Crystal record: LiSc4Co2 (R-3m)

This crystal was built from MgSc4Ir2 (R-3m) by replacing Mg by Li, then replacing Ir by Co.

How was it computed?
Structure relaxed by PBEsol in our DFT code. Relaxed separately: the hybrid HSE06 (our DFT code), the machine-learned potential PET-OMat-S and r2SCAN (our DFT code).

Computing times, on virtual CPUs of a shared AMD EPYC server
Method | k-points | One run
PBEsol (our DFT code) | 10×10×10 | 38 s on 1 CPU
r2SCAN (our DFT code) | 10×10×10 | 40 s on 1 CPU
HSE06 (our DFT code) | 8×8×8 | 44 s on 8 CPUs
PET-OMat-S | n/a | under 1 s on 1 CPU
PBEsol+DMFT (w2dynamics) | 8×8×8 | not given
One run is the wall time to compute the 7-atom cell from scratch, at fixed geometry with those k-points, plus any analysis of its bands, orbitals and charges, which differs between methods. DMFT's k-points and times are for primitive cells, which can have fewer atoms, and one run covers its bands and all the iterations of its loop.

The properties listed below are for a state with no moment on Co. HSE06 tends to make a metal's bands too wide and its moments too large, so a GGA is often nearer to measurement. The density of states is a broadened average over interpolated bands, and can be 20% or more from the value at the Fermi level itself.

What does the calculation predict?
Property | PBEsol | HSE06 | PET-OMat-S | r2SCAN
Formation energy (eV/atom) | −0.142 | 0.009 | −0.154 | −0.060
Volume per atom (Å³) | 17.23 | 17.76 | 18.03 | 17.83
Bulk modulus (GPa) | 82 | 82 | 73 | 79
Density of states at E_F (states/eV per atom) | 0.91 | 0.53 | n/a | 0.70
Shear modulus (GPa) | 18 | 25 | 18 | 24
Debye temperature from elasticity (K) | 270 | 318 | 275 | 310
Highest phonon at Γ (cm⁻¹) | 428 | 445 | 418 | 439

It has no band gap in PBEsol. It has none in HSE06 either. OFR2 in the program VASP has no result, as it failed a test of convergence. Dynamical mean-field theory (PBEsol+DMFT in w2dynamics; U = 7.3 eV and J = 0.88 eV on Co d) describes the paramagnet at 600 K. Such results depend on U and J. The paramagnet is a Fermi liquid. It has a mass enhancement of 1.0 and no large unscreened d moment.

What is known of its stability?
At 0 K, PBEsol finds no imaginary vibration at the zone centre.

Where are the atoms?
The crystal is trigonal (R-3m). Its primitive cell in extended XYZ format, in Å:
7
Lattice="-4.4692 0 0 2.2346 -3.8705 0 2.2346 1.2902 6.9706" pbc="T T T"
Li 0 0 0
Sc 0 0 2.731
Sc 0 -2.58 4.239
Sc -2.235 -1.29 1.002
Sc 2.235 -1.29 5.969
Co 0 0 5.292
Co 0 -2.58 1.678